Relaxed structures: Al2Cu

Biaxial strain was applied to Al2Cu in the (001) plane. Positive strain is tensile. Indices refer to the conventional cell of the ordered crystal (C2/m). On the cubic axes of the simpler crystal in which Al and Cu aren't told apart, (001) is of the type {111}. The atoms and the rest of the lattice relaxed, so that the only stress is the imposed one.

Al2Cu (C2/m), relaxed in r2SCAN (VASP):
{"group": "C2/m", "cell": {"a": 13.838, "b": 2.77, "c": 4.64, "beta": 107.53}, "sites": [["Al", "4i", 0.0749, 0.5, 0.7722], ["Al", "4i", 0.2477, 0.5, 0.2499], ["Cu", "4i", 0.088, 0, 0.2777]]}

Al2Cu (C2/m), -1% biaxial strain in the (001) plane, relaxed in r2SCAN (VASP):
{"group": "C2/m", "cell": {"a": 13.677, "b": 2.744, "c": 4.686, "beta": 107.15}, "sites": [["Al", "4i", 0.0747, 0.5, 0.774], ["Al", "4i", 0.2478, 0.5, 0.2499], ["Cu", "4i", 0.0887, 0, 0.2813]]}

Al2Cu (C2/m), -1% biaxial strain in the (001) plane, relaxed in PBE (VASP):
{"group": "C2/m", "cell": {"a": 13.82, "b": 2.773, "c": 4.76, "beta": 107.19}, "sites": [["Al", "4i", 0.0745, 0.5, 0.774], ["Al", "4i", 0.2477, 0.5, 0.2498], ["Cu", "4i", 0.089, 0, 0.2823]]}

Al2Cu (C2/m), -0.5% biaxial strain in the (001) plane, relaxed in r2SCAN (VASP):
{"group": "C2/m", "cell": {"a": 13.746, "b": 2.758, "c": 4.668, "beta": 107.42}, "sites": [["Al", "4i", 0.0749, 0.5, 0.7725], ["Al", "4i", 0.2478, 0.5, 0.2501], ["Cu", "4i", 0.0882, 0, 0.2784]]}

Al2Cu (C2/m), -0.5% biaxial strain in the (001) plane, relaxed in PBE (VASP):
{"group": "C2/m", "cell": {"a": 13.89, "b": 2.787, "c": 4.739, "beta": 107.51}, "sites": [["Al", "4i", 0.0748, 0.5, 0.7726], ["Al", "4i", 0.2477, 0.5, 0.2499], ["Cu", "4i", 0.0884, 0, 0.2794]]}

Al2Cu (C2/m), +0.5% biaxial strain in the (001) plane, relaxed in r2SCAN (VASP):
{"group": "C2/m", "cell": {"a": 13.884, "b": 2.785, "c": 4.62, "beta": 107.58}, "sites": [["Al", "4i", 0.0748, 0.5, 0.7724], ["Al", "4i", 0.2477, 0.5, 0.2499], ["Cu", "4i", 0.0878, 0, 0.2779]]}

Al2Cu (C2/m), +0.5% biaxial strain in the (001) plane, relaxed in PBE (VASP):
{"group": "C2/m", "cell": {"a": 14.03, "b": 2.815, "c": 4.691, "beta": 107.77}, "sites": [["Al", "4i", 0.0748, 0.5, 0.7719], ["Al", "4i", 0.2475, 0.5, 0.2498], ["Cu", "4i", 0.0879, 0, 0.2778]]}

Al2Cu (C2/m), +1% biaxial strain in the (001) plane, relaxed in r2SCAN (VASP):
{"group": "C2/m", "cell": {"a": 13.953, "b": 2.799, "c": 4.601, "beta": 107.65}, "sites": [["Al", "4i", 0.0747, 0.5, 0.7729], ["Al", "4i", 0.2477, 0.5, 0.2497], ["Cu", "4i", 0.0878, 0, 0.2784]]}

Al2Cu (C2/m), +1% biaxial strain in the (001) plane, relaxed in PBE (VASP):
{"group": "C2/m", "cell": {"a": 14.1, "b": 2.829, "c": 4.666, "beta": 107.81}, "sites": [["Al", "4i", 0.0747, 0.5, 0.7723], ["Al", "4i", 0.2475, 0.5, 0.2496], ["Cu", "4i", 0.0879, 0, 0.2784]]}

Al2Cu (C2/m), +1% biaxial strain in the (001) plane, other dimensions held, relaxed in r2SCAN (VASP):
{"group": "C2/m", "cell": {"a": 13.953, "b": 2.799, "c": 4.654, "beta": 107.76}, "sites": [["Al", "4i", 0.0748, 0.5, 0.7723], ["Al", "4i", 0.2477, 0.5, 0.2501], ["Cu", "4i", 0.0878, 0, 0.2774]]}

Al2Cu (C2/m), +1% biaxial strain in the (001) plane, other dimensions held, relaxed in PBE (VASP):
{"group": "C2/m", "cell": {"a": 14.099, "b": 2.829, "c": 4.723, "beta": 107.89}, "sites": [["Al", "4i", 0.0747, 0.5, 0.772], ["Al", "4i", 0.2474, 0.5, 0.2499], ["Cu", "4i", 0.088, 0, 0.2779]]}
